Relaxed structures: HfNi2Si2

In HfNi2Si2, one Ni atom in 10 was replaced by Li, Cd or Sb. All runs used one cell of 25 atoms, in which the atoms and the lattice relaxed.

Li substituting for Ni in HfNi2Si2 (I4/mmm), 1 in 10, relaxed in r2SCAN:
{"group": "I-4", "cell": {"a": 8.3, "c": 9.725}, "sites": [["Hf", "2a", 0, 0, 0], ["Hf", "8g", 0.0991, 0.6986, 0.4974], ["Li", "2d", 0, 0.5, 0.75], ["Ni", "2c", 0, 0.5, 0.25], ["Ni", "8g", 0.099, 0.2029, 0.7475], ["Ni", "8g", 0.1013, 0.1983, 0.2513], ["Si", "4e", 0, 0, 0.3815], ["Si", "8g", 0.1004, 0.7025, 0.1224], ["Si", "8g", 0.1006, 0.7035, 0.8858]]}

Li substituting for Ni in HfNi2Si2 (I4/mmm), 1 in 10, relaxed in PBEsol:
{"group": "I-4", "cell": {"a": 8.268, "c": 9.712}, "sites": [["Hf", "2a", 0, 0, 0], ["Hf", "8g", 0.0993, 0.6988, 0.4975], ["Li", "2d", 0, 0.5, 0.75], ["Ni", "2c", 0, 0.5, 0.25], ["Ni", "8g", 0.099, 0.2029, 0.7476], ["Ni", "8g", 0.1014, 0.1983, 0.2512], ["Si", "4e", 0, 0, 0.3817], ["Si", "8g", 0.1002, 0.703, 0.8858], ["Si", "8g", 0.1004, 0.7024, 0.122]]}

Li substituting for Ni in HfNi2Si2 (I4/mmm), 1 in 10, relaxed in r2SCAN+rVV10:
{"group": "I-4", "cell": {"a": 8.278, "c": 9.708}, "sites": [["Hf", "2a", 0, 0, 0], ["Hf", "8g", 0.0992, 0.6987, 0.4974], ["Li", "2d", 0, 0.5, 0.75], ["Ni", "2c", 0, 0.5, 0.25], ["Ni", "8g", 0.099, 0.2028, 0.7476], ["Ni", "8g", 0.1013, 0.1983, 0.2512], ["Si", "4e", 0, 0, 0.3816], ["Si", "8g", 0.1004, 0.7025, 0.1222], ["Si", "8g", 0.1004, 0.7033, 0.8857]]}

Li substituting for Ni in HfNi2Si2 (I4/mmm), 1 in 10, relaxed in HSE06:
{"group": "I-4", "cell": {"a": 8.333, "c": 9.657}, "sites": [["Hf", "2a", 0, 0, 0], ["Hf", "8g", 0.0992, 0.6987, 0.4972], ["Li", "2d", 0, 0.5, 0.75], ["Ni", "2c", 0, 0.5, 0.25], ["Ni", "8g", 0.0988, 0.2042, 0.7472], ["Ni", "8g", 0.101, 0.1981, 0.2512], ["Si", "4e", 0, 0, 0.3803], ["Si", "8g", 0.1007, 0.7026, 0.1242], ["Si", "8g", 0.1007, 0.7042, 0.8857]]}

Li substituting for Ni in HfNi2Si2 (I4/mmm), 1 in 10, relaxed in HISS:
{"group": "I-4", "cell": {"a": 8.31, "c": 9.588}, "sites": [["Hf", "2a", 0, 0, 0], ["Hf", "8g", 0.0992, 0.6987, 0.4969], ["Li", "2d", 0, 0.5, 0.75], ["Ni", "2c", 0, 0.5, 0.25], ["Ni", "8g", 0.0987, 0.2044, 0.7471], ["Ni", "8g", 0.1009, 0.1981, 0.2513], ["Si", "4e", 0, 0, 0.3798], ["Si", "8g", 0.1007, 0.7028, 0.1249], ["Si", "8g", 0.1009, 0.7045, 0.8856]]}

Cd substituting for Ni in HfNi2Si2 (I4/mmm), 1 in 10, relaxed in r2SCAN:
{"group": "I-4", "cell": {"a": 8.368, "c": 9.831}, "sites": [["Cd", "2d", 0, 0.5, 0.75], ["Hf", "2a", 0, 0, 0], ["Hf", "8g", 0.097, 0.6997, 0.4939], ["Ni", "2c", 0, 0.5, 0.25], ["Ni", "8g", 0.0988, 0.1993, 0.2536], ["Ni", "8g", 0.0998, 0.2, 0.747], ["Si", "4e", 0, 0, 0.3822], ["Si", "8g", 0.1005, 0.7018, 0.1241], ["Si", "8g", 0.1076, 0.7176, 0.8911]]}

Cd substituting for Ni in HfNi2Si2 (I4/mmm), 1 in 10, relaxed in PBEsol:
{"group": "I-4", "cell": {"a": 8.338, "c": 9.813}, "sites": [["Cd", "2d", 0, 0.5, 0.75], ["Hf", "2a", 0, 0, 0], ["Hf", "8g", 0.0972, 0.6996, 0.4945], ["Ni", "2c", 0, 0.5, 0.25], ["Ni", "8g", 0.0987, 0.1994, 0.254], ["Ni", "8g", 0.0998, 0.2, 0.7471], ["Si", "4e", 0, 0, 0.3824], ["Si", "8g", 0.1001, 0.7018, 0.1236], ["Si", "8g", 0.1077, 0.7177, 0.8908]]}

Cd substituting for Ni in HfNi2Si2 (I4/mmm), 1 in 10, relaxed in r2SCAN+rVV10:
{"group": "I-4", "cell": {"a": 8.343, "c": 9.816}, "sites": [["Cd", "2d", 0, 0.5, 0.75], ["Hf", "2a", 0, 0, 0], ["Hf", "8g", 0.097, 0.6995, 0.4942], ["Ni", "2c", 0, 0.5, 0.25], ["Ni", "8g", 0.0989, 0.1993, 0.2537], ["Ni", "8g", 0.0998, 0.2, 0.747], ["Si", "4e", 0, 0, 0.3823], ["Si", "8g", 0.1004, 0.7019, 0.1239], ["Si", "8g", 0.1076, 0.7175, 0.8911]]}

Cd substituting for Ni in HfNi2Si2 (I4/mmm), 1 in 10, relaxed in HSE06:
{"group": "I-4", "cell": {"a": 8.427, "c": 9.719}, "sites": [["Cd", "2d", 0, 0.5, 0.75], ["Hf", "2a", 0, 0, 0], ["Hf", "8g", 0.0973, 0.7006, 0.4933], ["Ni", "2c", 0, 0.5, 0.25], ["Ni", "8g", 0.0981, 0.1993, 0.2535], ["Ni", "8g", 0.0991, 0.2018, 0.7467], ["Si", "4e", 0, 0, 0.3803], ["Si", "8g", 0.1009, 0.702, 0.1264], ["Si", "8g", 0.1079, 0.7185, 0.8904]]}

Cd substituting for Ni in HfNi2Si2 (I4/mmm), 1 in 10, relaxed in HISS:
{"group": "I-4", "cell": {"a": 8.407, "c": 9.641}, "sites": [["Cd", "2d", 0, 0.5, 0.75], ["Hf", "2a", 0, 0, 0], ["Hf", "8g", 0.0973, 0.7007, 0.4932], ["Ni", "2c", 0, 0.5, 0.25], ["Ni", "8g", 0.0981, 0.1994, 0.2533], ["Ni", "8g", 0.0988, 0.2023, 0.7467], ["Si", "4e", 0, 0, 0.3796], ["Si", "8g", 0.101, 0.7022, 0.1271], ["Si", "8g", 0.1079, 0.7185, 0.8902]]}

Sb substituting for Ni in HfNi2Si2 (I4/mmm), 1 in 10, relaxed in r2SCAN:
{"group": "I-4", "cell": {"a": 8.373, "c": 9.881}, "sites": [["Hf", "2a", 0, 0, 0], ["Hf", "8g", 0.0945, 0.6986, 0.4953], ["Ni", "2c", 0, 0.5, 0.25], ["Ni", "8g", 0.0967, 0.2061, 0.747], ["Ni", "8g", 0.0982, 0.1985, 0.2536], ["Sb", "2d", 0, 0.5, 0.75], ["Si", "4e", 0, 0, 0.3822], ["Si", "8g", 0.1011, 0.7017, 0.1268], ["Si", "8g", 0.1124, 0.7244, 0.8955]]}

Sb substituting for Ni in HfNi2Si2 (I4/mmm), 1 in 10, relaxed in PBEsol:
{"group": "I-4", "cell": {"a": 8.344, "c": 9.867}, "sites": [["Hf", "2a", 0, 0, 0], ["Hf", "8g", 0.0946, 0.6984, 0.4959], ["Ni", "2c", 0, 0.5, 0.25], ["Ni", "8g", 0.0969, 0.2056, 0.747], ["Ni", "8g", 0.0985, 0.1985, 0.2545], ["Sb", "2d", 0, 0.5, 0.75], ["Si", "4e", 0, 0, 0.3825], ["Si", "8g", 0.1003, 0.7019, 0.1266], ["Si", "8g", 0.1127, 0.7249, 0.8955]]}

Sb substituting for Ni in HfNi2Si2 (I4/mmm), 1 in 10, relaxed in r2SCAN+rVV10:
{"group": "I-4", "cell": {"a": 8.348, "c": 9.865}, "sites": [["Hf", "2a", 0, 0, 0], ["Hf", "8g", 0.0945, 0.6985, 0.4955], ["Ni", "2c", 0, 0.5, 0.25], ["Ni", "8g", 0.0967, 0.206, 0.747], ["Ni", "8g", 0.0983, 0.1984, 0.2537], ["Sb", "2d", 0, 0.5, 0.75], ["Si", "4e", 0, 0, 0.3824], ["Si", "8g", 0.101, 0.7018, 0.1266], ["Si", "8g", 0.1124, 0.7243, 0.8955]]}

Sb substituting for Ni in HfNi2Si2 (I4/mmm), 1 in 10, relaxed in HSE06:
{"group": "I-4", "cell": {"a": 8.404, "c": 9.808}, "sites": [["Hf", "2a", 0, 0, 0], ["Hf", "8g", 0.0949, 0.699, 0.4949], ["Ni", "2c", 0, 0.5, 0.25], ["Ni", "8g", 0.096, 0.2083, 0.7471], ["Ni", "8g", 0.0974, 0.1983, 0.253], ["Sb", "2d", 0, 0.5, 0.75], ["Si", "4e", 0, 0, 0.3808], ["Si", "8g", 0.1018, 0.7015, 0.1284], ["Si", "8g", 0.1125, 0.7248, 0.8949]]}

Sb substituting for Ni in HfNi2Si2 (I4/mmm), 1 in 10, relaxed in HISS:
{"group": "I-4", "cell": {"a": 8.378, "c": 9.736}, "sites": [["Hf", "2a", 0, 0, 0], ["Hf", "8g", 0.095, 0.6992, 0.4945], ["Ni", "2c", 0, 0.5, 0.25], ["Ni", "8g", 0.0958, 0.209, 0.7472], ["Ni", "8g", 0.0973, 0.1983, 0.2526], ["Sb", "2d", 0, 0.5, 0.75], ["Si", "4e", 0, 0, 0.3803], ["Si", "8g", 0.1019, 0.7014, 0.1287], ["Si", "8g", 0.1123, 0.7244, 0.8945]]}
